Relaxed structures: SnGeSeTe

One point defect at a time was put into SnGeSeTe: Se-on-Ge antisite (next to 1 Se and 2 Te); Se vacancy (next to 3 Ge). The perfect cell has 32 atoms. Its lattice was held, and the atoms relaxed.

SnGeSeTe (Pm), relaxed in r2SCAN+rVV10:
{"group": "Pm", "cell": {"a": 4.751, "b": 4.108, "c": 11.487, "beta": 90.76}, "sites": [["Ge", "1a", 0.1439, 0, 0.1136], ["Ge", "1b", 0.6014, 0.5, 0.3602], ["Se", "1a", 0.495, 0, 0.8638], ["Se", "1b", 0.4812, 0.5, 0.1438], ["Sn", "1a", 0.4248, 0, 0.6243], ["Sn", "1b", 0.8764, 0.5, 0.901], ["Te", "1a", 0.9889, 0, 0.3454], ["Te", "1b", 0.9884, 0.5, 0.6478]]}

A neutral Se-on-Ge antisite (next to 1 Se and 2 Te) in SnGeSeTe (Pm), 32-atom cell, relaxed in r2SCAN+rVV10:
32
Lattice="9.5027 0 -0.0614 4.7513 -8.2163 -0.0307 -4.6734 0 -11.4557" pbc="T T T"
Sn 5.545 -6.162 -10.504
Sn 5.429 -2.06 -10.394
Sn 0.678 -2.048 -10.363
Sn 0.653 -6.162 -10.266
Se 2.487 -4.106 -9.969
Se 7.283 -4.082 -9.975
Se -2.264 -0.002 -9.938
Se 2.532 -0.027 -9.945
Te 4.89 -6.162 -7.566
Te 0.127 -2.063 -7.458
Te 4.878 -2.046 -7.488
Te 9.621 -6.162 -7.446
Sn 7.519 -8.213 -7.256
Sn 7.519 -4.112 -7.256
Sn 2.811 -8.212 -7.227
Sn 2.811 -4.113 -7.227
Ge 6.697 -6.162 -4.216
Te 9.353 -3.922 -4.188
Ge 6.682 -2.072 -4.175
Te 4.602 -0.186 -4.157
Te 4.844 -8.208 -4.055
Te 4.844 -4.117 -4.055
Ge 1.931 -2.036 -4.145
Se 10.747 -6.162 -3.362
Se 7.151 -6.162 -1.74
Se 2.45 -2.16 -1.661
Se 7.201 -1.948 -1.692
Ge 8.747 -4.08 -1.486
Ge 3.996 -0.028 -1.456
Se 12.42 -6.162 -1.413
Ge 4.303 -3.99 -1.374
Ge -0.448 -0.118 -1.343

A neutral Se-on-Ge antisite (next to 1 Se and 2 Te) in SnGeSeTe (Pm), 32-atom cell, relaxed in rVV10:
32
Lattice="9.5172 0 -0.096 4.7586 -8.4648 -0.048 -4.6408 0 -11.7511" pbc="T T T"
Sn 5.605 -6.349 -10.765
Sn 0.742 -2.116 -10.6
Sn 5.501 -2.117 -10.648
Sn 0.718 -6.349 -10.507
Se 2.614 -8.464 -10.289
Se 2.614 -4.233 -10.289
Se 7.403 -4.203 -10.296
Se 2.644 -0.029 -10.248
Te 5.019 -6.349 -7.737
Te 5.017 -2.107 -7.658
Te 9.773 -6.349 -7.632
Te 0.258 -2.126 -7.61
Sn 2.896 -8.459 -7.477
Sn 7.623 -8.458 -7.511
Sn 2.896 -4.238 -7.477
Sn 7.623 -4.239 -7.511
Ge 6.603 -6.349 -4.374
Te 9.345 -4.083 -4.348
Ge 6.638 -2.158 -4.306
Ge 1.879 -2.074 -4.258
Te 4.587 -0.15 -4.3
Te 4.718 -8.462 -4.217
Te 4.718 -4.235 -4.217
Se 10.753 -6.349 -3.441
Se 7.055 -6.349 -1.821
Se 7.142 -2.042 -1.751
Se 2.383 -2.19 -1.703
Ge 8.714 -8.461 -1.577
Ge 8.714 -4.236 -1.577
Ge 4.29 -4.085 -1.466
Se 12.417 -6.349 -1.44
Ge -0.468 -0.147 -1.418

A neutral Se vacancy (next to 3 Ge) in SnGeSeTe (Pm), 32-atom cell, relaxed in r2SCAN+rVV10:
31
Lattice="9.5027 0 -0.0614 4.7513 -8.2163 -0.0307 -4.6734 0 -11.4557" pbc="T T T"
Sn 0.605 -6.154 -10.466
Sn 5.4 -2.008 -10.492
Sn 5.298 -6.11 -10.316
Sn 0.591 -2.016 -10.149
Se 7.122 -8.171 -9.956
Se 7.174 -4.097 -10.009
Se 2.454 -8.172 -9.94
Se 2.403 -4.084 -9.904
Te 9.565 -6.133 -7.599
Te 4.815 -2.055 -7.566
Te 4.789 -6.149 -7.433
Sn 7.452 -4.107 -7.261
Te 0.022 -2.031 -7.321
Sn 2.651 -8.162 -7.169
Sn 7.533 -8.19 -7.21
Sn 2.721 -4.091 -7.141
Ge 6.554 -2.233 -4.321
Ge 6.542 -6.238 -4.236
Te 4.921 -0.027 -4.161
Te 4.644 -4.23 -3.976
Ge 2.051 -2.2 -4.025
Te 0.061 -0.169 -3.895
Te 9.916 -4.347 -3.762
Ge 2.314 -6.572 -3.685
Se 7.236 -6.19 -1.773
Se 7.012 -2.144 -1.796
Ge 12.961 -7.914 -1.62
Se 2.728 -1.897 -1.594
Ge 9.021 -8.04 -1.536
Ge 8.758 -4.151 -1.287
Ge 4.664 -3.487 -1.243

A neutral Se vacancy (next to 3 Ge) in SnGeSeTe (Pm), 32-atom cell, relaxed in rVV10:
31
Lattice="9.5172 0 -0.096 4.7586 -8.4648 -0.048 -4.6408 0 -11.7511" pbc="T T T"
Sn 5.47 -2.073 -10.787
Sn 0.655 -6.354 -10.717
Sn 5.369 -6.305 -10.599
Sn 0.616 -2.091 -10.414
Se 7.228 -8.43 -10.305
Se 7.297 -4.229 -10.328
Se 2.563 -8.428 -10.247
Se 2.499 -4.219 -10.231
Te 9.687 -6.325 -7.811
Te 4.923 -2.118 -7.767
Te 4.91 -6.336 -7.63
Sn 7.611 -8.441 -7.476
Sn 7.549 -4.224 -7.51
Te 0.15 -2.09 -7.484
Sn 2.741 -8.423 -7.409
Sn 2.79 -4.221 -7.406
Ge 6.539 -6.414 -4.355
Ge 6.597 -2.263 -4.437
Te 4.914 -0.002 -4.298
Ge 1.953 -2.236 -4.161
Te 4.614 -4.329 -4.132
Te 9.801 -4.447 -4
Te -0.045 -0.109 -3.989
Ge 11.795 -6.727 -3.699
Se 7.197 -6.374 -1.828
Se 6.981 -2.216 -1.837
Se 2.623 -1.968 -1.656
Ge 9.01 -8.302 -1.62
Ge 12.99 -8.227 -1.558
Ge 8.77 -4.291 -1.419
Ge 4.571 -3.639 -1.356
